Computed properties of Nb3TaSi2 (Fmm2)

Nb3TaSi2 was modelled from Hf3TaSi2 (Fmm2) by replacing Hf by Nb.

We optimised the atoms and lattice with plane-wave r2SCAN in our DFT code, keeping the symmetry. For comparison we relaxed it with the hybrid HSE06 (our DFT code).

Computing times, on virtual CPUs of a shared AMD EPYC server
Method | k-points | One run
r2SCAN (our DFT code) | 9×9×9 | 74 s on 1 CPU
r2SCAN-L (VASP) | 9×9×9 | not given
r2SCAN+SOC (our DFT code) | 9×9×9 | 3.1 min on 1 CPU
HSE06 (our DFT code) | 7×7×7 | 53 s on 4 CPUs
One run is the wall time to compute the 6-atom cell from scratch, at fixed geometry with those k-points, plus any analysis of its bands, orbitals and charges, which differs between methods.

The plasma energy is the unscreened one, from the bands' slopes on the Fermi surface, which was sampled on a fine grid of its own, and not on the k-mesh. It is not the plasmon's energy, which is shifted by transitions between bands. Among metals that have been measured, Drude fits to optical data mostly come within 10% of such values for simple and noble metals. They are up to about 40% lower for transition metals and their compounds, and lower still for strongly correlated ones. The mean over directions is a root mean square. Spin-orbit coupling can matter with Ta: in tests on metals with 5d elements, it lowered the plasma energy by 5% typically and 17% at most. The resistivity is only the part that phonons cause in a perfect, ordered crystal, by the Boltzmann equation with harmonic phonons and no thermal expansion. In tests, half of 74 compounds measured 1.1 to 2 times r2SCAN's value, or 1.2 to 2.1 times PBEsol's, in part from their defects. A quarter measured more, carbides often several times as much, and a few about a third less than was computed. Spin-orbit coupling is left out, and can matter with Ta: in tests with Ta, W, Re, Ir and Pt, leaving it out put the resistivity 4 to 36% low. The mean over directions is the inverse of the mean conductivity, and is near a polycrystal's value. HSE06 tends to make a metal's bands too wide and its moments too large, so a GGA is often nearer to measurement.

Property | Method and value
Formation energy (eV/atom) | r2SCAN gives −0.628, HSE06 gives −0.693
Volume per atom (Å³) | r2SCAN gives 16.23, HSE06 gives 16.10
Resistivity from phonons at 300 K (mean over directions), in μΩ cm | r2SCAN gives 42.6
Drude plasma energy (mean over directions), in eV | r2SCAN gives 3.09

It has no band gap in r2SCAN, and the states at the Fermi level are mainly Nb d and Ta d. It has none in HSE06 either.

At 0 K, r2SCAN finds no imaginary vibration in a supercell of 48 atoms.

Orthorhombic, Fmm2 (No. 42), with a = 5.092 Å, b = 8.741 Å, c = 8.749 Å
Si 8b (1/4, 1/4, 0.406)
Nb 4a (0, 0, 0.991), 8c (0, 0.336, 0.157)
Ta 4a (0, 0, 0.318)